Computed properties of GePb3C3Sn (R3m)

GePb3C3Sn was derived from GeSi3C3Sn (R3m; itself made from SiC by substitution) by replacing Si by Pb.

How was it computed?
VASP relaxed the cell in PBEsol, with PBE PAW potentials (C, Ge_d, Sn_d, Pb_d), a 520 eV cutoff, Gaussian smearing of 0.1 eV. A copy was also relaxed with the machine-learned potential PET-OMAD-S.

Computing times, on virtual CPUs of a shared server
Method | k-points | One run
PBEsol (VASP) | 10×10×10 | 3 min on 4 CPUs
TPSS (VASP) | 10×10×10 | 5.3 min on 4 CPUs
PET-OMAD-S | n/a | under 1 s on 1 CPU
One run is the wall time to compute the 8-atom cell from scratch, at fixed geometry with those k-points, plus any analysis of its bands, orbitals and charges, which differs between methods.

A machine-learned potential finds that this structure, once disturbed, distorts and gains at least 59 meV per atom. The density of states is a broadened average over interpolated bands, and can be 20% or more from the value at the Fermi level itself. The formation energy's elemental references include diamond-cubic C.

Where are the atoms?
The crystal is trigonal (R3m). Its primitive cell in POSCAR format:
GePb3C3Sn
1.0
3.583 0 0
-1.7915 -3.1029 0
0 2.0686 -14.8137
C Pb Ge Sn
3 3 1 1
Direct
0.0171 0.0341 0.0512
0.7481 0.4963 0.2444
0.4857 0.9714 0.4571
0.8001 0.6002 0.4003
0.5381 0.0763 0.6144
0.3294 0.6588 0.9882
0.266 0.5319 0.7979
0.0655 0.131 0.1964

What is known of its stability?
At 0 K, PET-OMAD-S finds almost no stiffness against one strain. In PBEsol it is unstable against its elements.

What does the calculation predict?
Formation energy (eV/atom): PBEsol gives 1.106, PET-OMAD-S gives 1.109
Volume per atom (Å³): PBEsol gives 20.59, PET-OMAD-S gives 20.38
Density of states at E_F (states/eV per atom): PBEsol gives 0.38

It has no band gap in PBEsol, and the states at the Fermi level are mainly C p and Pb p. Local-orbital PBE in the program SIESTA disagrees on the volume per atom, giving 22.20 Å³.